Relaxed structures: Co4P4Se3S

Biaxial strain was applied to Co4P4Se3S in the (11-20) plane. Positive strain is tensile. Indices refer to the conventional cell of the ordered crystal (R3). On the cubic axes of the simpler crystal in which S and Se aren't told apart, (11-20) is of the type {110}. The atoms and the rest of the lattice relaxed, so that the only stress is the imposed one.

Co4P4Se3S (R3), relaxed in PBEsol (GPAW):
{"group": "R3", "cell": {"a": 7.742, "c": 9.549}, "sites": [["Co", "3a", 0, 0, 0.0101], ["Co", "9b", 0.1564, 0.8228, 0.3308], ["P", "3a", 0, 0, 0.6138], ["P", "9b", 0.0871, 0.6716, 0.7936], ["S", "3a", 0, 0, 0.3817], ["Se", "9b", 0.0041, 0.2521, 0.8737]]}

Co4P4Se3S (R3), +1% biaxial strain in the (11-20) plane, relaxed in HSE06 (VASP):
12
Lattice="3.9449 0.0062 3.8812 0.0275 -5.572 0 3.9446 0.0062 -3.8809" pbc="T T T"
Se 3.961 -3.441 -2.957
P 4.997 -0.656 -1.953
Co 5.947 -2.71 -1.899
P 1.994 -4.92 -1.015
Co 3.955 -5.546 -0.074
P 4.833 -3.397 0.003
S 3.058 -2.144 0
Co 0.076 -0.054 -0.001
Se 5.92 -0.652 1.017
Se 2.925 -4.904 1.942
Co 5.87 -2.819 1.974
P 3.965 -2.115 2.966

Co4P4Se3S (R3), +1% biaxial strain in the (11-20) plane, relaxed in PBEsol (GPAW):
12
Lattice="3.9285 -0.0004 3.8509 0.0365 -5.5423 0.0001 3.9281 -0.0002 -3.8506" pbc="T T T"
Se 3.949 -3.445 -2.909
Co 5.931 -2.699 -1.882
P 4.957 -0.679 -1.938
P 1.995 -4.881 -0.985
Co 3.946 -5.526 -0.081
P 4.84 -3.403 0.003
S 3.019 -2.116 0
Co 0.081 -0.057 -0.001
Se 5.895 -0.675 0.985
Se 2.943 -4.863 1.926
Co 5.849 -2.817 1.965
P 3.954 -2.095 2.92

Co4P4Se3S (R3), +1% biaxial strain in the (11-20) plane, relaxed in r2SCAN (VASP):
12
Lattice="3.9599 0.0064 3.8946 0.0272 -5.5936 0.0001 3.9597 0.0065 -3.8943" pbc="T T T"
Se 3.976 -3.459 -2.961
P 5.012 -0.661 -1.96
Co 5.97 -2.712 -1.894
P 2.002 -4.936 -1.016
Co 3.97 -5.559 -0.086
P 4.855 -3.412 0.003
S 3.059 -2.147 0
Co 0.088 -0.062 -0.001
Se 5.943 -0.658 1.014
Se 2.943 -4.919 1.949
Co 5.882 -2.837 1.981
P 3.98 -2.121 2.973

Co4P4Se3S (R3), +2% biaxial strain in the (11-20) plane, relaxed in HSE06 (VASP):
12
Lattice="3.9842 0.0062 3.8661 0.0278 -5.6271 0.0001 3.9833 0.0063 -3.8651" pbc="T T T"
Se 4 -3.475 -2.944
Co 6.005 -2.736 -1.89
P 5.054 -0.663 -1.947
P 2.013 -4.969 -1.011
Co 3.994 -5.598 -0.074
P 4.875 -3.43 0.006
S 3.095 -2.167 0
Co 0.079 -0.055 -0.002
Se 5.98 -0.658 1.013
Se 2.945 -4.953 1.935
Co 5.927 -2.847 1.967
P 4.005 -2.137 2.954

Co4P4Se3S (R3), +2% biaxial strain in the (11-20) plane, relaxed in PBEsol (GPAW):
12
Lattice="3.9678 -0.0004 3.8322 0.0368 -5.5971 0.0002 3.9666 -0.0002 -3.831" pbc="T T T"
Se 3.988 -3.479 -2.892
Co 5.99 -2.724 -1.872
P 5.012 -0.688 -1.93
P 2.014 -4.93 -0.979
Co 3.984 -5.579 -0.082
P 4.883 -3.437 0.007
S 3.056 -2.138 0
Co 0.083 -0.058 -0.002
Se 5.953 -0.682 0.979
Se 2.964 -4.91 1.918
Co 5.906 -2.845 1.957
P 3.994 -2.116 2.905

Co4P4Se3S (R3), +2% biaxial strain in the (11-20) plane, relaxed in r2SCAN (VASP):
12
Lattice="3.9995 0.0065 3.8784 0.0275 -5.6489 0 3.9985 0.0066 -3.8773" pbc="T T T"
Se 4.015 -3.492 -2.947
P 5.068 -0.668 -1.953
Co 6.028 -2.737 -1.885
P 2.022 -4.986 -1.011
Co 4.009 -5.611 -0.086
P 4.898 -3.444 0.006
S 3.095 -2.171 0
Co 0.091 -0.064 -0.002
Se 6.002 -0.664 1.009
Se 2.965 -4.968 1.941
Co 5.938 -2.866 1.973
P 4.02 -2.143 2.96

Co4P4Se3S (R3), +3% biaxial strain in the (11-20) plane, relaxed in HSE06 (VASP):
12
Lattice="4.0238 0.0062 3.853 0.028 -5.6823 0.0002 4.0218 0.0064 -3.8509" pbc="T T T"
Se 4.039 -3.507 -2.932
Co 6.065 -2.761 -1.882
P 5.11 -0.669 -1.942
P 2.032 -5.019 -1.007
Co 4.033 -5.651 -0.075
P 4.917 -3.462 0.008
S 3.133 -2.191 0.001
Co 0.082 -0.057 -0.003
Se 6.038 -0.664 1.009
Se 2.966 -5.002 1.929
Co 5.983 -2.876 1.962
P 4.045 -2.158 2.944

Co4P4Se3S (R3), +3% biaxial strain in the (11-20) plane, relaxed in PBEsol (GPAW):
12
Lattice="4.0073 -0.0004 3.8137 0.0372 -5.652 0.0002 4.0049 -0.0002 -3.8112" pbc="T T T"
Se 4.027 -3.513 -2.875
Co 6.049 -2.749 -1.86
P 5.068 -0.696 -1.922
P 2.033 -4.979 -0.973
Co 4.023 -5.631 -0.083
P 4.927 -3.471 0.01
S 3.091 -2.16 0
Co 0.085 -0.061 -0.004
Se 6.012 -0.689 0.973
Se 2.985 -4.957 1.91
Co 5.962 -2.874 1.949
P 4.034 -2.136 2.89

Co4P4Se3S (R3), +3% biaxial strain in the (11-20) plane, relaxed in r2SCAN (VASP):
12
Lattice="4.0393 0.0066 3.8636 0.0278 -5.7043 0.0001 4.0372 0.0067 -3.8615" pbc="T T T"
Se 4.054 -3.525 -2.933
Co 6.088 -2.762 -1.876
P 5.123 -0.674 -1.947
P 2.041 -5.037 -1.007
Co 4.048 -5.663 -0.087
P 4.942 -3.475 0.009
S 3.131 -2.196 0.001
Co 0.095 -0.067 -0.004
Se 6.061 -0.67 1.005
Se 2.988 -5.017 1.935
Co 5.994 -2.896 1.968
P 4.061 -2.165 2.948

Co4P4Se3S (R3), +3% biaxial strain in the (11-20) plane, other dimensions held, relaxed in HSE06 (VASP):
12
Lattice="4.0228 0.0063 3.8963 0.028 -5.6823 0 4.0228 0.0063 -3.8963" pbc="T T T"
Se 4.039 -3.505 -2.972
P 5.108 -0.666 -1.964
Co 6.064 -2.761 -1.903
P 2.033 -5.021 -1.023
Co 4.033 -5.65 -0.077
P 4.918 -3.459 0.005
S 3.131 -2.194 0
Co 0.082 -0.058 -0.002
Se 6.038 -0.661 1.024
Se 2.969 -5.006 1.95
Co 5.982 -2.877 1.981
P 4.044 -2.161 2.981

Co4P4Se3S (R3), +3% biaxial strain in the (11-20) plane, other dimensions held, relaxed in PBEsol (GPAW):
12
Lattice="4.0061 -0.0003 3.8711 0.0372 -5.652 0 4.0061 -0.0003 -3.8711" pbc="T T T"
Se 4.028 -3.511 -2.927
P 5.064 -0.691 -1.951
Co 6.048 -2.75 -1.889
P 2.034 -4.982 -0.993
Co 4.024 -5.63 -0.085
P 4.928 -3.467 0.006
S 3.088 -2.163 0
Co 0.087 -0.061 -0.003
Se 6.012 -0.686 0.992
Se 2.991 -4.962 1.937
Co 5.96 -2.875 1.975
P 4.032 -2.139 2.938

Co4P4Se3S (R3), +3% biaxial strain in the (11-20) plane, other dimensions held, relaxed in r2SCAN (VASP):
12
Lattice="4.0382 0.0066 3.9116 0.0278 -5.7043 0 4.0382 0.0066 -3.9116" pbc="T T T"
Se 4.055 -3.523 -2.977
P 5.122 -0.67 -1.971
Co 6.087 -2.762 -1.899
P 2.042 -5.039 -1.024
Co 4.049 -5.662 -0.09
P 4.942 -3.473 0.006
S 3.13 -2.198 0
Co 0.096 -0.068 -0.003
Se 6.061 -0.667 1.021
Se 2.99 -5.021 1.958
Co 5.992 -2.896 1.989
P 4.06 -2.167 2.989
